Relaxed structures: Au3Cu

Films of Au3Cu were cut with (0001), (10-10) or (10-11) faces. Each has the bulk's composition, and bare surfaces. Indices refer to the conventional cell of the ordered crystal (P63/mmc). On the hexagonal axes of the simpler crystal in which Cu and Au aren't told apart, (0001) is of the type {0001}, (10-10) is of the type {10-10} and (10-11) is of the type {10-12}. The in-plane lattice was held at the bulk's, and all atoms relaxed.

The (0001) surface of Au3Cu (P63/mmc), 11.7 Å film, relaxed in r2SCAN (our DFT code):
20
Lattice="5.614 0 0 -2.807 4.8619 0 0 0 22.3346" pbc="T T F"
Au 1.417 0.818 6.384
Au 4.197 0.818 6.384
Au 2.807 3.226 6.384
Cu 0 3.241 6.582
Au 0 1.642 8.815
Cu 2.807 1.621 8.773
Au -1.385 4.041 8.815
Au 1.385 4.041 8.815
Au 1.427 0.824 11.167
Au 4.187 0.824 11.167
Cu 0 3.241 11.167
Au 2.807 3.214 11.167
Au 0 1.642 13.52
Au -1.385 4.041 13.52
Au 1.385 4.041 13.52
Cu 2.807 1.621 13.562
Cu 0 3.241 15.753
Au 1.417 0.818 15.951
Au 4.197 0.818 15.951
Au 2.807 3.226 15.951

The (0001) surface of Au3Cu (P63/mmc), 11.7 Å film, relaxed in PBEsol (our DFT code):
20
Lattice="5.574 0 0 -2.787 4.8272 0 0 0 22.3346" pbc="T T F"
Au 1.407 0.812 6.454
Au 4.167 0.812 6.454
Au 2.787 3.203 6.454
Cu 0 3.218 6.625
Au 0 1.629 8.843
Cu 2.787 1.609 8.807
Au -1.376 4.013 8.843
Au 1.376 4.013 8.843
Au 1.415 0.817 11.167
Au 4.159 0.817 11.167
Cu 0 3.218 11.167
Au 2.787 3.193 11.167
Au 0 1.629 13.492
Cu 2.787 1.609 13.528
Au -1.376 4.013 13.492
Au 1.376 4.013 13.492
Cu 0 3.218 15.71
Au 1.407 0.812 15.881
Au 4.167 0.812 15.881
Au 2.787 3.203 15.881

The (0001) surface of Au3Cu (P63/mmc), 11.7 Å film, relaxed in WC (SIESTA):
20
Lattice="5.6302 0 0 -2.8151 4.8759 0 0 0 22.3346" pbc="T T F"
Au 1.42 0.82 6.447
Au 4.21 0.82 6.447
Au 2.815 3.236 6.447
Cu 0 3.251 6.614
Au 0 1.647 8.837
Cu 2.815 1.625 8.781
Au -1.389 4.053 8.837
Au 1.389 4.053 8.837
Au 1.433 0.827 11.167
Au 4.198 0.827 11.167
Au 2.815 3.222 11.167
Cu 0 3.251 11.167
Au 0 1.647 13.497
Au -1.389 4.053 13.497
Au 1.389 4.053 13.497
Cu 2.815 1.625 13.554
Cu 0 3.251 15.72
Au 1.42 0.82 15.887
Au 4.21 0.82 15.887
Au 2.815 3.236 15.887

The (10-10) surface of Au3Cu (P63/mmc), 9.7 Å film, relaxed in r2SCAN (our DFT code):
16
Lattice="5.614 0 0 0 4.7336 0 0 0 21.0217" pbc="T T F"
Au 1.411 1.183 6.614
Au 4.203 1.183 6.614
Au 0 3.55 7.039
Cu 2.807 3.55 7.217
Cu 0 1.183 8.974
Au 2.807 1.183 8.992
Au 1.358 3.55 9.603
Au 4.256 3.55 9.603
Au 1.358 1.183 11.419
Au 4.256 1.183 11.419
Cu 0 3.55 12.048
Au 2.807 3.55 12.03
Cu 2.807 1.183 13.805
Au 0 1.183 13.983
Au 1.411 3.55 14.408
Au 4.203 3.55 14.408

The (10-10) surface of Au3Cu (P63/mmc), 9.7 Å film, relaxed in PBEsol (our DFT code):
16
Lattice="5.574 0 0 0 4.6668 0 0 0 21.0217" pbc="T T F"
Au 1.401 1.167 6.62
Au 4.173 1.167 6.62
Au 0 3.5 7.119
Cu 2.787 3.5 7.263
Cu 0 1.167 8.95
Au 2.787 1.167 8.974
Au 1.353 3.5 9.638
Au 4.221 3.5 9.638
Au 1.353 1.167 11.384
Au 4.221 1.167 11.384
Au 2.787 3.5 12.048
Cu 0 3.5 12.072
Cu 2.787 1.167 13.758
Au 0 1.167 13.903
Au 1.401 3.5 14.401
Au 4.173 3.5 14.401

The (10-10) surface of Au3Cu (P63/mmc), 9.7 Å film, relaxed in WC (SIESTA):
16
Lattice="5.6302 0 0 0 4.6809 0 0 0 21.0217" pbc="T T F"
Au 1.418 1.17 6.55
Au 4.212 1.17 6.55
Au 0 3.511 7.14
Cu 2.815 3.511 7.278
Cu 0 1.17 8.88
Au 2.815 1.17 8.93
Au 1.365 3.511 9.656
Au 4.265 3.511 9.656
Au 1.365 1.17 11.366
Au 4.265 1.17 11.366
Cu 0 3.511 12.142
Au 2.815 3.511 12.092
Cu 2.815 1.17 13.743
Au 0 1.17 13.882
Au 1.418 3.511 14.472
Au 4.212 3.511 14.472

The (10-11) surface of Au3Cu (P63/mmc), 10.1 Å film, relaxed in r2SCAN (our DFT code):
24
Lattice="7.3433 0.0086 0 -2.1521 5.1852 0 0 0 22.5067" pbc="T T F"
Au 4.961 5.098 6.696
Cu 6.047 2.51 6.808
Au 1.224 2.055 7.555
Au 0.167 4.6 7.555
Au 4.815 0.48 8.044
Au 3.74 3.071 8.044
Au -0.951 2.645 9.343
Cu 0.119 0.05 9.35
Au 2.7 1.121 9.819
Cu 1.673 3.734 9.779
Au 5.27 0.634 10.979
Au 4.17 3.284 10.979
Au 0.6 1.735 11.527
Au -0.5 4.385 11.527
Cu 3.097 1.285 12.728
Au 2.07 3.898 12.688
Au 5.72 2.374 13.164
Cu 4.65 4.969 13.156
Au 1.03 1.948 14.463
Au -0.045 4.539 14.463
Au 4.602 0.419 14.952
Au 3.546 2.964 14.952
Cu 6.066 2.518 15.699
Au 4.999 5.114 15.811

The (10-11) surface of Au3Cu (P63/mmc), 10.1 Å film, relaxed in PBEsol (our DFT code):
24
Lattice="7.2697 -0.0002 0 -2.1368 5.1482 0 0 0 22.5067" pbc="T T F"
Au 4.909 5.055 6.721
Cu 5.983 2.483 6.826
Au 1.213 2.038 7.605
Au 0.163 4.569 7.605
Au 4.778 0.474 8.091
Au 3.709 3.049 8.091
Cu 0.119 0.049 9.354
Au -0.945 2.625 9.352
Au 2.675 1.11 9.841
Cu 1.646 3.701 9.812
Au 5.223 0.628 10.981
Au 4.132 3.255 10.981
Au 0.584 1.72 11.526
Au -0.507 4.347 11.526
Cu 3.07 1.274 12.695
Au 2.041 3.865 12.665
Au 5.661 2.35 13.154
Cu 4.597 4.926 13.153
Au 1.007 1.926 14.416
Au -0.062 4.501 14.416
Au 4.553 0.406 14.902
Au 3.503 2.937 14.902
Cu 6.003 2.491 15.681
Au 4.94 5.068 15.786

The (10-11) surface of Au3Cu (P63/mmc), 10.1 Å film, relaxed in WC (SIESTA):
24
Lattice="7.322 -0.0089 0 -2.1583 5.2001 0 0 0 22.5067" pbc="T T F"
Au 4.955 5.105 6.657
Cu 6.04 2.507 6.784
Au 1.247 2.065 7.578
Au 0.185 4.625 7.578
Au 4.842 0.482 8.094
Au 3.76 3.089 8.094
Cu 0.137 0.057 9.299
Au -0.931 2.661 9.33
Cu 1.65 3.733 9.807
Au 2.696 1.119 9.853
Au 5.274 0.631 10.973
Au 4.171 3.289 10.973
Au 0.573 1.728 11.534
Au -0.53 4.386 11.534
Cu 3.094 1.284 12.7
Au 2.048 3.898 12.654
Au 5.675 2.356 13.177
Cu 4.607 4.96 13.208
Au 0.984 1.928 14.412
Au -0.098 4.535 14.412
Au 4.559 0.392 14.929
Au 3.496 2.952 14.929
Cu 6.026 2.501 15.722
Au 4.952 5.104 15.85
